Lu2InSn3O6 (C2/m)

This crystal was built from ScSnO2 (R-3m) by replacing 66.7% of the Sc by Lu in an ordered pattern, then replacing Sc by In.

Structure relaxed by PBEsol in our DFT code. Relaxed separately: the machine-learned potential MACE-MPA-0.

Computing times, on virtual CPUs of a shared AMD EPYC server
Method | k-points | One run
PBEsol (our DFT code) | 7×7×5 | 1.8 min on 1 CPU
MS-PBEl (VASP) | 7×7×5 | not given
r2SCAN (our DFT code) | 7×7×5 | 74 s on 1 CPU
HISS (our DFT code) | 7×7×5 | 82 s on 8 CPUs
HSE06 (our DFT code) | 7×7×5 | 82 s on 8 CPUs
MACE-MPA-0 | n/a | under 1 s on 1 CPU
One run is the wall time to compute the 12-atom cell from scratch, at fixed geometry with those k-points, plus any analysis of its bands, orbitals and charges, which differs between methods.

The density of states is a broadened average over interpolated bands, and can be 20% or more from the value at the Fermi level itself.

data_Lu2InSn3O6
_symmetry_space_group_name_H-M 'C2/m'
_symmetry_Int_Tables_number 12
_cell_length_a 5.757
_cell_length_b 9.966
_cell_length_c 7.055
_cell_angle_alpha 90
_cell_angle_beta 105.81
_cell_angle_gamma 90
loop_
_atom_site_label
_atom_site_fract_x
_atom_site_fract_y
_atom_site_fract_z
O1 0.3885 0.3345 0.1621
O2 0.3853 0 0.1622
Lu1 0 0.3333 0
In1 0 0 0
Sn1 0 0.1641 0.5
Sn2 0 0.5 0.5

Property | PBEsol | MACE-MPA-0
Formation energy (eV/atom) | −2.062 | −2.199
Volume per atom (Å³) | 16.23 | 16.63
Bulk modulus (GPa) | 114 | 97
Density of states within 0.4 eV of E_F (states/eV per atom) | 0.13 | n/a
Shear modulus (GPa) | 46 | 39
Debye temperature from elasticity (K) | 320 | 296
Highest phonon at Γ (cm⁻¹) | 549 | 453

It has no band gap in PBEsol, and the states at the Fermi level are mainly Sn p and Sn s. It has none in HISS or HSE06 either.

At 0 K, PBEsol finds no imaginary vibration at the zone centre.